Relaxed structures: La2Ni2I

In La2Ni2I, every Ni atom was replaced by Co, Cu or Zn. Each began in the structure of La2Ni2I, and the atoms and the lattice relaxed within its symmetry.

La2Ni2I (P-6m2), relaxed in r2SCAN (our DFT code):
{"group": "P-6m2", "cell": {"a": 4.123, "c": 8.868}, "sites": [["I", "1b", 0, 0, 0.5], ["La", "2i", "2/3", "1/3", 0.2073], ["Ni", "1a", 0, 0, 0], ["Ni", "1c", "1/3", "2/3", 0]]}

La2Ni2I (P-6m2), relaxed in SCAN (VASP):
{"group": "P-6m2", "cell": {"a": 4.104, "c": 8.845}, "sites": [["I", "1b", 0, 0, 0.5], ["La", "2i", "2/3", "1/3", 0.2063], ["Ni", "1a", 0, 0, 0], ["Ni", "1c", "1/3", "2/3", 0]]}

La2Co2I (P-6m2), relaxed in r2SCAN (our DFT code):
{"group": "P-6m2", "cell": {"a": 4.035, "c": 8.995}, "sites": [["Co", "1a", 0, 0, 0], ["Co", "1c", "1/3", "2/3", 0], ["I", "1b", 0, 0, 0.5], ["La", "2i", "2/3", "1/3", 0.2073]]}

La2Co2I (P-6m2), relaxed in SCAN (VASP):
{"group": "P-6m2", "cell": {"a": 4.021, "c": 8.974}, "sites": [["Co", "1a", 0, 0, 0], ["Co", "1c", "1/3", "2/3", 0], ["I", "1b", 0, 0, 0.5], ["La", "2i", "2/3", "1/3", 0.206]]}

La2Cu2I (P-6m2), relaxed in r2SCAN (our DFT code):
{"group": "P-6m2", "cell": {"a": 4.268, "c": 8.764}, "sites": [["Cu", "1a", 0, 0, 0], ["Cu", "1c", "1/3", "2/3", 0], ["I", "1b", 0, 0, 0.5], ["La", "2i", "2/3", "1/3", 0.2077]]}

La2Cu2I (P-6m2), relaxed in PBEsol (our DFT code):
{"group": "P-6m2", "cell": {"a": 4.197, "c": 8.568}, "sites": [["Cu", "1a", 0, 0, 0], ["Cu", "1c", "1/3", "2/3", 0], ["I", "1b", 0, 0, 0.5], ["La", "2i", "2/3", "1/3", 0.2139]]}

La2Cu2I (P-6m2), relaxed in SCAN (VASP):
{"group": "P-6m2", "cell": {"a": 4.244, "c": 8.749}, "sites": [["Cu", "1a", 0, 0, 0], ["Cu", "1c", "1/3", "2/3", 0], ["I", "1b", 0, 0, 0.5], ["La", "2i", "2/3", "1/3", 0.2061]]}

La2Zn2I (P-6m2), relaxed in PBEsol (our DFT code):
{"group": "P-6m2", "cell": {"a": 4.376, "c": 8.172}, "sites": [["I", "1b", 0, 0, 0.5], ["La", "2i", "2/3", "1/3", 0.2296], ["Zn", "1a", 0, 0, 0], ["Zn", "1c", "1/3", "2/3", 0]]}

La2Zn2I (P-6m2), relaxed in SCAN (VASP):
{"group": "P-6m2", "cell": {"a": 4.389, "c": 8.515}, "sites": [["I", "1b", 0, 0, 0.5], ["La", "2i", "2/3", "1/3", 0.2227], ["Zn", "1a", 0, 0, 0], ["Zn", "1c", "1/3", "2/3", 0]]}

La2Cu2I (P-6m2), held on the lattice of La2Ni2I, relaxed in r2SCAN (our DFT code):
{"group": "P-6m2", "cell": {"a": 4.123, "c": 8.87}, "sites": [["Cu", "1a", 0, 0, 0], ["Cu", "1c", "1/3", "2/3", 0], ["I", "1b", 0, 0, 0.5], ["La", "2i", "2/3", "1/3", 0.2113]]}

La2Cu2I (P-6m2), held on the lattice of La2Ni2I, relaxed in SCAN (VASP):
{"group": "P-6m2", "cell": {"a": 4.104, "c": 8.845}, "sites": [["Cu", "1a", 0, 0, 0], ["Cu", "1c", "1/3", "2/3", 0], ["I", "1b", 0, 0, 0.5], ["La", "2i", "2/3", "1/3", 0.209]]}
